Relaxed structures: Sn2GeTe3

A uniaxial stress strained Sn2GeTe3 along [1-100]. Positive strain is tensile. Indices refer to the conventional cell of the ordered crystal (P-3m1). On the cubic axes of the simpler crystal in which Ge and Sn aren't told apart, [1-100] is of the type <211>. The atoms and the rest of the lattice relaxed, so that the only stress is the imposed one.

Sn2GeTe3 (P-3m1), unstable to distortion according to a learned potential, relaxed in PBE (GPAW):
{"group": "P-3m1", "cell": {"a": 4.423, "c": 10.865}, "sites": [["Ge", "1b", 0, 0, 0.5], ["Sn", "2d", "1/3", "2/3", 0.8258], ["Te", "1a", 0, 0, 0], ["Te", "2d", "1/3", "2/3", 0.3487]]}

Sn2GeTe3 (P-3m1), +0.8% uniaxial strain along [1-100], relaxed in PBE (GPAW):
{"group": "C2/m", "cell": {"a": 7.723, "b": 4.417, "c": 10.834, "beta": 90.22}, "sites": [["Ge", "2c", 0, 0, 0.5], ["Sn", "4i", 0.1668, 0.5, 0.8259], ["Te", "2a", 0, 0, 0], ["Te", "4i", 0.1666, 0.5, 0.3487]]}

Sn2GeTe3 (P-3m1), +1.6% uniaxial strain along [1-100], relaxed in PBE (GPAW):
{"group": "C2/m", "cell": {"a": 7.784, "b": 4.411, "c": 10.803, "beta": 90.43}, "sites": [["Ge", "2c", 0, 0, 0.5], ["Sn", "4i", 0.1668, 0.5, 0.8259], ["Te", "2a", 0, 0, 0], ["Te", "4i", 0.1664, 0.5, 0.3486]]}

Sn2GeTe3 (P-3m1), +2.4% uniaxial strain along [1-100], relaxed in PBE (GPAW):
{"group": "C2/m", "cell": {"a": 7.845, "b": 4.406, "c": 10.772, "beta": 90.63}, "sites": [["Ge", "2c", 0, 0, 0.5], ["Sn", "4i", 0.1669, 0.5, 0.8259], ["Te", "2a", 0, 0, 0], ["Te", "4i", 0.1663, 0.5, 0.3486]]}

Sn2GeTe3 (P-3m1), +2.4% uniaxial strain along [1-100], other dimensions held, relaxed in PBE (GPAW):
{"group": "C2/m", "cell": {"a": 7.845, "b": 4.423, "c": 10.865, "beta": 90.0}, "sites": [["Ge", "2c", 0, 0, 0.5], ["Sn", "4i", 0.1669, 0.5, 0.174], ["Te", "2a", 0, 0, 0], ["Te", "4i", 0.1665, 0.5, 0.6515]]}
